Relaxed structures: SnGeSi3

In SnGeSi3, every Sn atom was replaced by C or Pb. Each began in the structure of SnGeSi3, and the atoms and the lattice relaxed within its symmetry.

SnGeSi3 (C2/m), relaxed in PBEsol (GPAW):
{"group": "C2/m", "cell": {"a": 13.272, "b": 4.035, "c": 9.861, "beta": 119.04}, "sites": [["Ge", "4i", 0.092, 0.5, 0.2518], ["Si", "4i", 0.0077, 0, 0.8854], ["Si", "4i", 0.2019, 0, 0.9332], ["Si", "4i", 0.2134, 0, 0.7022], ["Sn", "4i", 0.1135, 0.5, 0.5312]]}

SnGeSi3 (C2/m), relaxed in SOGGA11 (VASP):
{"group": "C2/m", "cell": {"a": 13.237, "b": 4.033, "c": 9.858, "beta": 119.01}, "sites": [["Ge", "4i", 0.0905, 0.5, 0.2478], ["Si", "4i", 0.0089, 0, 0.8869], ["Si", "4i", 0.2022, 0, 0.9348], ["Si", "4i", 0.2148, 0, 0.7061], ["Sn", "4i", 0.1153, 0.5, 0.5311]]}

CGeSi3 (C2/m), relaxed in r2SCAN (VASP):
{"group": "C2/m", "cell": {"a": 11.807, "b": 3.544, "c": 8.935, "beta": 118.85}, "sites": [["C", "4i", 0.0744, 0.5, 0.5243], ["Ge", "4i", 0.1145, 0.5, 0.3204], ["Si", "4i", 0.0079, 0, 0.1346], ["Si", "4i", 0.1655, 0, 0.6322], ["Si", "4i", 0.1998, 0, 0.913]]}

CGeSi3 (C2/m), relaxed in SOGGA11 (VASP):
{"group": "C2/m", "cell": {"a": 11.685, "b": 3.472, "c": 9.019, "beta": 118.29}, "sites": [["C", "4i", 0.0735, 0.5, 0.5249], ["Ge", "4i", 0.1178, 0.5, 0.3274], ["Si", "4i", 0.007, 0, 0.1326], ["Si", "4i", 0.161, 0, 0.6279], ["Si", "4i", 0.2016, 0, 0.9091]]}

PbGeSi3 (C2/m), relaxed in PBEsol (GPAW):
{"group": "C2/m", "cell": {"a": 13.369, "b": 4.074, "c": 9.976, "beta": 118.75}, "sites": [["Ge", "4i", 0.0895, 0.5, 0.2446], ["Pb", "4i", 0.1171, 0.5, 0.5311], ["Si", "4i", 0.0094, 0, 0.8878], ["Si", "4i", 0.2024, 0, 0.935], ["Si", "4i", 0.2176, 0, 0.7095]]}

PbGeSi3 (C2/m), relaxed in SOGGA11 (VASP):
{"group": "C2/m", "cell": {"a": 13.313, "b": 4.053, "c": 10.0, "beta": 118.57}, "sites": [["Ge", "4i", 0.0874, 0.5, 0.2397], ["Pb", "4i", 0.1187, 0.5, 0.5294], ["Si", "4i", 0.011, 0, 0.8899], ["Si", "4i", 0.2028, 0, 0.9369], ["Si", "4i", 0.2193, 0, 0.7146]]}

PbGeSi3 (C2/m), held on the lattice of SnGeSi3, relaxed in r2SCAN (VASP):
{"group": "C2/m", "cell": {"a": 13.286, "b": 4.037, "c": 9.877, "beta": 119.03}, "sites": [["Ge", "4i", 0.0894, 0.5, 0.2441], ["Pb", "4i", 0.1171, 0.5, 0.5311], ["Si", "4i", 0.0093, 0, 0.8874], ["Si", "4i", 0.2023, 0, 0.9346], ["Si", "4i", 0.2184, 0, 0.7097]]}

PbGeSi3 (C2/m), held on the lattice of SnGeSi3, relaxed in PBEsol (GPAW):
{"group": "C2/m", "cell": {"a": 13.272, "b": 4.037, "c": 9.86, "beta": 119.06}, "sites": [["Ge", "4i", 0.0894, 0.5, 0.244], ["Pb", "4i", 0.1169, 0.5, 0.5304], ["Si", "4i", 0.0096, 0, 0.8877], ["Si", "4i", 0.2024, 0, 0.9353], ["Si", "4i", 0.2175, 0, 0.7094]]}

PbGeSi3 (C2/m), held on the lattice of SnGeSi3, relaxed in SOGGA11 (VASP):
{"group": "C2/m", "cell": {"a": 13.237, "b": 4.034, "c": 9.854, "beta": 119.02}, "sites": [["Ge", "4i", 0.0874, 0.5, 0.2399], ["Pb", "4i", 0.1185, 0.5, 0.5301], ["Si", "4i", 0.011, 0, 0.8892], ["Si", "4i", 0.2027, 0, 0.9375], ["Si", "4i", 0.2193, 0, 0.7142]]}
